Relaxed structures: MnZrF6

Biaxial strain was applied to MnZrF6 in the (001) plane. Positive strain is tensile. The atoms and the rest of the lattice relaxed, so that the only stress is the imposed one.

MnZrF6 (Fm-3m), spin-polarized, relaxed in r2SCAN+rVV10:
{"group": "Fm-3m", "cell": {"a": 8.211}, "sites": [["F", "24e", 0, 0, 0.255], ["Mn", "4a", 0, 0, 0], ["Zr", "4b", 0, 0, 0.5]]}

MnZrF6 (Fm-3m), spin-polarized, relaxed in PBE0:
{"group": "Fm-3m", "cell": {"a": 8.254}, "sites": [["F", "24e", 0, 0, 0.2566], ["Mn", "4a", 0, 0, 0], ["Zr", "4b", 0, 0, 0.5]]}

MnZrF6 (Fm-3m), -1% biaxial strain in the (001) plane, spin-polarized, relaxed in HSE06:
{"group": "I4/mmm", "cell": {"a": 5.778, "c": 8.283}, "sites": [["F", "4e", 0, 0, 0.2576], ["F", "8h", 0.2447, 0.2447, 0.5], ["Mn", "2a", 0, 0, 0], ["Zr", "2b", 0, 0, 0.5]]}

MnZrF6 (Fm-3m), -1% biaxial strain in the (001) plane, spin-polarized, relaxed in PBEsol:
{"group": "I4/mmm", "cell": {"a": 5.748, "c": 8.242}, "sites": [["F", "4e", 0, 0, 0.2563], ["F", "8h", 0.2462, 0.2462, 0.5], ["Mn", "2a", 0, 0, 0], ["Zr", "2b", 0, 0, 0.5]]}

MnZrF6 (Fm-3m), -1% biaxial strain in the (001) plane, spin-polarized, relaxed in r2SCAN:
{"group": "I4/mmm", "cell": {"a": 5.764, "c": 8.261}, "sites": [["F", "4e", 0, 0, 0.2562], ["F", "8h", 0.246, 0.246, 0.5], ["Mn", "2a", 0, 0, 0], ["Zr", "2b", 0, 0, 0.5]]}

MnZrF6 (Fm-3m), -1% biaxial strain in the (001) plane, spin-polarized, relaxed in r2SCAN+rVV10:
{"group": "I4/mmm", "cell": {"a": 5.748, "c": 8.238}, "sites": [["F", "4e", 0, 0, 0.2558], ["F", "8h", 0.2463, 0.2463, 0.5], ["Mn", "2a", 0, 0, 0], ["Zr", "2b", 0, 0, 0.5]]}

MnZrF6 (Fm-3m), -1% biaxial strain in the (001) plane, spin-polarized, relaxed in PBE0:
{"group": "I4/mmm", "cell": {"a": 5.778, "c": 8.283}, "sites": [["F", "4e", 0, 0, 0.2576], ["F", "8h", 0.2448, 0.2448, 0.5], ["Mn", "2a", 0, 0, 0], ["Zr", "2b", 0, 0, 0.5]]}

MnZrF6 (Fm-3m), -0.5% biaxial strain in the (001) plane, spin-polarized, relaxed in HSE06:
{"group": "I4/mmm", "cell": {"a": 5.808, "c": 8.269}, "sites": [["F", "4e", 0, 0, 0.2571], ["F", "8h", 0.2441, 0.2441, 0.5], ["Mn", "2a", 0, 0, 0], ["Zr", "2b", 0, 0, 0.5]]}

MnZrF6 (Fm-3m), -0.5% biaxial strain in the (001) plane, spin-polarized, relaxed in PBEsol:
{"group": "I4/mmm", "cell": {"a": 5.777, "c": 8.226}, "sites": [["F", "4e", 0, 0, 0.2558], ["F", "8h", 0.2455, 0.2455, 0.5], ["Mn", "2a", 0, 0, 0], ["Zr", "2b", 0, 0, 0.5]]}

MnZrF6 (Fm-3m), -0.5% biaxial strain in the (001) plane, spin-polarized, relaxed in r2SCAN:
{"group": "I4/mmm", "cell": {"a": 5.793, "c": 8.247}, "sites": [["F", "4e", 0, 0, 0.2558], ["F", "8h", 0.2453, 0.2453, 0.5], ["Mn", "2a", 0, 0, 0], ["Zr", "2b", 0, 0, 0.5]]}

MnZrF6 (Fm-3m), -0.5% biaxial strain in the (001) plane, spin-polarized, relaxed in r2SCAN+rVV10:
{"group": "I4/mmm", "cell": {"a": 5.777, "c": 8.224}, "sites": [["F", "4e", 0, 0, 0.2554], ["F", "8h", 0.2457, 0.2457, 0.5], ["Mn", "2a", 0, 0, 0], ["Zr", "2b", 0, 0, 0.5]]}

MnZrF6 (Fm-3m), -0.5% biaxial strain in the (001) plane, spin-polarized, relaxed in PBE0:
{"group": "I4/mmm", "cell": {"a": 5.807, "c": 8.268}, "sites": [["F", "4e", 0, 0, 0.2571], ["F", "8h", 0.2441, 0.2441, 0.5], ["Mn", "2a", 0, 0, 0], ["Zr", "2b", 0, 0, 0.5]]}

MnZrF6 (Fm-3m), +0.5% biaxial strain in the (001) plane, spin-polarized, relaxed in HSE06:
{"group": "I4/mmm", "cell": {"a": 5.866, "c": 8.24}, "sites": [["F", "4e", 0, 0, 0.2561], ["F", "8h", 0.2426, 0.2426, 0.5], ["Mn", "2a", 0, 0, 0], ["Zr", "2b", 0, 0, 0.5]]}

MnZrF6 (Fm-3m), +0.5% biaxial strain in the (001) plane, spin-polarized, relaxed in PBEsol:
{"group": "I4/mmm", "cell": {"a": 5.835, "c": 8.195}, "sites": [["F", "4e", 0, 0, 0.2547], ["F", "8h", 0.244, 0.244, 0.5], ["Mn", "2a", 0, 0, 0], ["Zr", "2b", 0, 0, 0.5]]}

MnZrF6 (Fm-3m), +0.5% biaxial strain in the (001) plane, spin-polarized, relaxed in r2SCAN:
{"group": "I4/mmm", "cell": {"a": 5.851, "c": 8.22}, "sites": [["F", "4e", 0, 0, 0.2549], ["F", "8h", 0.244, 0.244, 0.5], ["Mn", "2a", 0, 0, 0], ["Zr", "2b", 0, 0, 0.5]]}

MnZrF6 (Fm-3m), +0.5% biaxial strain in the (001) plane, spin-polarized, relaxed in r2SCAN+rVV10:
{"group": "I4/mmm", "cell": {"a": 5.835, "c": 8.198}, "sites": [["F", "4e", 0, 0, 0.2546], ["F", "8h", 0.2443, 0.2443, 0.5], ["Mn", "2a", 0, 0, 0], ["Zr", "2b", 0, 0, 0.5]]}

MnZrF6 (Fm-3m), +0.5% biaxial strain in the (001) plane, spin-polarized, relaxed in PBE0:
{"group": "I4/mmm", "cell": {"a": 5.865, "c": 8.24}, "sites": [["F", "4e", 0, 0, 0.2561], ["F", "8h", 0.2426, 0.2426, 0.5], ["Mn", "2a", 0, 0, 0], ["Zr", "2b", 0, 0, 0.5]]}

MnZrF6 (Fm-3m), +1% biaxial strain in the (001) plane, spin-polarized, relaxed in HSE06:
{"group": "I4/mmm", "cell": {"a": 5.895, "c": 8.226}, "sites": [["F", "4e", 0, 0, 0.2556], ["F", "8h", 0.2418, 0.2418, 0.5], ["Mn", "2a", 0, 0, 0], ["Zr", "2b", 0, 0, 0.5]]}

MnZrF6 (Fm-3m), +1% biaxial strain in the (001) plane, spin-polarized, relaxed in PBEsol:
{"group": "I4/mmm", "cell": {"a": 5.864, "c": 8.18}, "sites": [["F", "4e", 0, 0, 0.2541], ["F", "8h", 0.2432, 0.2432, 0.5], ["Mn", "2a", 0, 0, 0], ["Zr", "2b", 0, 0, 0.5]]}

MnZrF6 (Fm-3m), +1% biaxial strain in the (001) plane, spin-polarized, relaxed in r2SCAN:
{"group": "I4/mmm", "cell": {"a": 5.88, "c": 8.206}, "sites": [["F", "4e", 0, 0, 0.2544], ["F", "8h", 0.2432, 0.2432, 0.5], ["Mn", "2a", 0, 0, 0], ["Zr", "2b", 0, 0, 0.5]]}

MnZrF6 (Fm-3m), +1% biaxial strain in the (001) plane, spin-polarized, relaxed in r2SCAN+rVV10:
{"group": "I4/mmm", "cell": {"a": 5.864, "c": 8.185}, "sites": [["F", "4e", 0, 0, 0.2541], ["F", "8h", 0.2436, 0.2436, 0.5], ["Mn", "2a", 0, 0, 0], ["Zr", "2b", 0, 0, 0.5]]}

MnZrF6 (Fm-3m), +1% biaxial strain in the (001) plane, spin-polarized, relaxed in PBE0:
{"group": "I4/mmm", "cell": {"a": 5.895, "c": 8.225}, "sites": [["F", "4e", 0, 0, 0.2556], ["F", "8h", 0.2419, 0.2419, 0.5], ["Mn", "2a", 0, 0, 0], ["Zr", "2b", 0, 0, 0.5]]}

MnZrF6 (Fm-3m), +1% biaxial strain in the (001) plane, other dimensions held, spin-polarized, relaxed in HSE06:
{"group": "I4/mmm", "cell": {"a": 5.895, "c": 8.254}, "sites": [["F", "4e", 0, 0, 0.2562], ["F", "8h", 0.2419, 0.2419, 0.5], ["Mn", "2a", 0, 0, 0], ["Zr", "2b", 0, 0, 0.5]]}

MnZrF6 (Fm-3m), +1% biaxial strain in the (001) plane, other dimensions held, spin-polarized, relaxed in PBEsol:
{"group": "I4/mmm", "cell": {"a": 5.864, "c": 8.211}, "sites": [["F", "4e", 0, 0, 0.2547], ["F", "8h", 0.2433, 0.2433, 0.5], ["Mn", "2a", 0, 0, 0], ["Zr", "2b", 0, 0, 0.5]]}

MnZrF6 (Fm-3m), +1% biaxial strain in the (001) plane, other dimensions held, spin-polarized, relaxed in r2SCAN:
{"group": "I4/mmm", "cell": {"a": 5.88, "c": 8.233}, "sites": [["F", "4e", 0, 0, 0.2549], ["F", "8h", 0.2433, 0.2433, 0.5], ["Mn", "2a", 0, 0, 0], ["Zr", "2b", 0, 0, 0.5]]}

MnZrF6 (Fm-3m), +1% biaxial strain in the (001) plane, other dimensions held, spin-polarized, relaxed in r2SCAN+rVV10:
{"group": "I4/mmm", "cell": {"a": 5.864, "c": 8.211}, "sites": [["F", "4e", 0, 0, 0.2546], ["F", "8h", 0.2436, 0.2436, 0.5], ["Mn", "2a", 0, 0, 0], ["Zr", "2b", 0, 0, 0.5]]}

MnZrF6 (Fm-3m), +1% biaxial strain in the (001) plane, other dimensions held, spin-polarized, relaxed in PBE0:
{"group": "I4/mmm", "cell": {"a": 5.895, "c": 8.254}, "sites": [["F", "4e", 0, 0, 0.2561], ["F", "8h", 0.2419, 0.2419, 0.5], ["Mn", "2a", 0, 0, 0], ["Zr", "2b", 0, 0, 0.5]]}
